Computed properties of Al4P2NAs (Pm)

This crystal was derived from In4P3Sb (Amm2; itself made from In4P3As by substitution) by replacing In by Ga, then replacing Sb by As, then replacing Ga by Al, then replacing 33.3% of the P by N in an ordered pattern.

The geometry is from PBE (GPAW, 850 eV cutoff) under symmetry constraints. Values from the machine-learned potential PET-OMat-S and PBEsol (VASP) follow a separate relaxation.

Computing times, on virtual CPUs of a shared server
Method | k-points | One run
PBE (GPAW) | 10×6×6 | 4.6 min on 4 CPUs
PBEsol (VASP) | 10×6×6 | not given
TPSS (VASP) | 10×6×6 | not given
HSE03 (VASP) | 5×3×3 | not given
PET-OMat-S | n/a | under 1 s on 1 CPU
One run is the wall time to compute the 8-atom cell from scratch, at fixed geometry with those k-points, plus any analysis of its bands, orbitals and charges, which differs between methods.

The formation energy's elemental references include orthorhombic P.

The crystal is monoclinic (Pm). Its primitive cell in fractional coordinates:
a, b, c = 3.735, 6.459, 6.491 Å; α, β, γ = 70.91°, 90°, 90°
N 0 0.6271 0.1273
P 0 0.1293 0.6303
P 0.5 0.1263 0.1201
Al 0 0.9555 0.0179
Al 0.5 0.0074 0.4954
Al 0.5 0.5217 0.0307
Al 0 0.513 0.4496
As 0.5 0.6198 0.6286

Method | Formation energy (eV/atom) | Volume per atom (Å³) | Bulk modulus (GPa)
PBE | −0.535 | 18.50 | n/a
PET-OMat-S | −0.563 | 18.46 | 86
PBEsol | −0.537 | 18.01 | n/a

It has no band gap in PBE.

At 0 K, PET-OMat-S finds no imaginary vibration in a supercell of 64 atoms. Its PBE energy of mixing from Al4P3As and Al4N3As in the Amm2 structure is +109 meV/atom.